Crystal record: W2V2Ge3Si5 (P4mm)

This crystal was built from W2Mo2Ge3Si5 (P4mm; itself made from WSi2 by substitution) by replacing Mo by V.

The DFT code relaxed the cell in r2SCAN, with the DFT code's soft PAW datasets, plane waves to 500 eV, Gaussian smearing of 0.1 eV. A copy was also relaxed with the hybrid HSE06.

Computing times, on virtual CPUs of a shared AMD EPYC server
Method | k-points | One run
r2SCAN | 7×7×4 | 59 s on 1 CPU
r2SCAN+rVV10 | 7×7×4 | 37 s on 1 CPU
HSE06 | 7×7×4 | 64 s on 6 CPUs
HSEsol | 7×7×4 | 71 s on 6 CPUs
One run is the wall time to compute the 12-atom cell from scratch, at fixed geometry with those k-points, plus any analysis of its bands, orbitals and charges, which differs between methods.

The resistivity is only the part that phonons cause in a perfect, ordered crystal, by the Boltzmann equation with harmonic phonons and no thermal expansion. In tests, half of 74 compounds measured 1.1 to 2 times r2SCAN's value, or 1.2 to 2.1 times PBEsol's, in part from their defects. A quarter measured more, carbides often several times as much, and a few about a third less than was computed. Spin-orbit coupling is left out, and can matter with W: in tests with Ta, W, Re, Ir and Pt, leaving it out put the resistivity 4 to 36% low. The mean over directions is the inverse of the mean conductivity, and is near a polycrystal's value. HSE06 tends to make a metal's bands too wide and its moments too large, so a GGA is often nearer to measurement.

The crystal is tetragonal (P4mm). Its primitive cell in POSCAR format:
W2V2Ge3Si5
1.0
4.5453 0 0
0 4.5453 0
0 0 7.9218
Si Ge V W
5 3 2 2
Direct
0 0.5 0.6709
0 0 0.1517
0 0 0.8393
0.5 0.5 0.1575
0.5 0 0.6709
0 0.5 0.3292
0.5 0.5 0.84
0.5 0 0.3292
0 0.5 0.0003
0.5 0 0.0003
0 0 0.5073
0.5 0.5 0.5035

Formation energy (eV/atom): r2SCAN gives −0.190, HSE06 gives −0.255
Volume per atom (Å³): r2SCAN gives 13.64, HSE06 gives 13.53
Resistivity from phonons at 300 K (mean over directions), in μΩ cm: r2SCAN gives 18.1

It has no band gap in r2SCAN, and the states at the Fermi level are mainly V d and W d. It has none in HSE06 or HSEsol either.

At 0 K, r2SCAN finds no imaginary vibration in a supercell of 216 atoms.